Relaxed structures: In3AlP4

In In3AlP4, a fraction x of the In atoms was replaced by Ga. Every composition used one cell of 16 atoms with 6 of these sites, and the atoms and the lattice relaxed.

InGa2AlP4 (C2), relaxed in PBEsol (Quantum ESPRESSO):
{"group": "C2", "cell": {"a": 7.859, "b": 22.141, "c": 5.552, "beta": 134.95}, "sites": [["Al", "2a", 0, 0.0001, 0], ["Al", "2a", 0, 0.7499, 0], ["Ga", "2a", 0, 0.2501, 0], ["Ga", "2a", 0, 0.4999, 0], ["Ga", "2b", 0, 0.1268, 0.5], ["Ga", "2b", 0, 0.3732, 0.5], ["In", "2b", 0, 0.6228, 0.5], ["In", "2b", 0, 0.8772, 0.5], ["P", "4c", 0.2336, 0.4402, 0.5001], ["P", "4c", 0.234, 0.0598, 0.9673], ["P", "4c", 0.2416, 0.19, 0.4992], ["P", "4c", 0.2419, 0.31, 0.9839]]}

Ga3AlP4 (I-42m), relaxed in PBEsol (Quantum ESPRESSO):
{"group": "I-42m", "cell": {"a": 5.445, "c": 21.773}, "sites": [["Al", "4e", 0, 0, 0.3749], ["Ga", "4c", 0, 0.5, 0], ["Ga", "4d", 0, 0.5, 0.25], ["Ga", "4e", 0, 0, 0.1248], ["P", "8i", 0.2494, 0.2494, 0.8125], ["P", "8i", 0.25, 0.25, 0.5625]]}
